Relaxed structures: CsInBr2

In CsInBr2, every Br atom was replaced by Cl or I. Each began in the structure of CsInBr2, and the atoms and the lattice relaxed within its symmetry.

CsInBr2 (C2/c), relaxed in LDA (VASP) (doubtful: it relaxed to a cell whose proportions differ from the given one's by over 8%):
{"group": "C2/c", "cell": {"a": 10.458, "b": 8.69, "c": 7.73, "beta": 125.17}, "sites": [["Br", "8f", 0.2015, 0.4456, 0.2257], ["Cs", "4e", 0, 0.1416, 0.25], ["In", "4e", 0, 0.3372, 0.75]]}

CsInCl2 (C2/c), relaxed in PBEsol (our DFT code):
{"group": "C2/c", "cell": {"a": 9.824, "b": 9.159, "c": 7.663, "beta": 124.37}, "sites": [["Cl", "8f", 0.1971, 0.4324, 0.7329], ["Cs", "4e", 0, 0.1323, 0.75], ["In", "4e", 0, 0.3605, 0.25]]}

CsInCl2 (C2/c), relaxed in LDA (VASP):
{"group": "C2/c", "cell": {"a": 9.865, "b": 8.596, "c": 7.358, "beta": 124.72}, "sites": [["Cl", "8f", 0.1954, 0.4448, 0.728], ["Cs", "4e", 0, 0.1372, 0.75], ["In", "4e", 0, 0.3424, 0.25]]}

CsInI2 (C2/c), relaxed in PBEsol (our DFT code):
{"group": "C2/c", "cell": {"a": 10.441, "b": 10.416, "c": 8.535, "beta": 122.86}, "sites": [["Cs", "4e", 0, 0.1295, 0.75], ["I", "8f", 0.214, 0.4053, 0.7276], ["In", "4e", 0, 0.38, 0.25]]}

CsInI2 (C2/c), relaxed in LDA (VASP) (doubtful: it relaxed to a cell whose proportions differ from the given one's by over 8%):
{"group": "C2/c", "cell": {"a": 11.003, "b": 9.133, "c": 8.336, "beta": 124.31}, "sites": [["Cs", "4e", 0, 0.1207, 0.25], ["I", "8f", 0.2026, 0.4243, 0.2268], ["In", "4e", 0, 0.345, 0.75]]}

CsInCl2 (C2/c), held on the lattice of CsInBr2, relaxed in r2SCAN (our DFT code):
{"group": "C2/c", "cell": {"a": 10.526, "b": 9.54, "c": 8.15, "beta": 124.21}, "sites": [["Cl", "8f", 0.1904, 0.4324, 0.7456], ["Cs", "4e", 0, 0.1276, 0.75], ["In", "4e", 0, 0.3743, 0.25]]}

CsInCl2 (C2/c), held on the lattice of CsInBr2, relaxed in PBEsol (our DFT code):
{"group": "C2/c", "cell": {"a": 10.133, "b": 9.61, "c": 8.048, "beta": 123.97}, "sites": [["Cl", "8f", 0.1983, 0.423, 0.7404], ["Cs", "4e", 0, 0.1296, 0.75], ["In", "4e", 0, 0.3836, 0.25]]}

CsInCl2 (C2/c), held on the lattice of CsInBr2, relaxed in LDA (VASP) (doubtful: it relaxed to a cell whose proportions differ from the given one's by over 8%):
{"group": "C2/c", "cell": {"a": 10.436, "b": 8.705, "c": 7.747, "beta": 125.12}, "sites": [["Cl", "8f", 0.1918, 0.4349, 0.233], ["Cs", "4e", 0, 0.1255, 0.25], ["In", "4e", 0, 0.3598, 0.75]]}
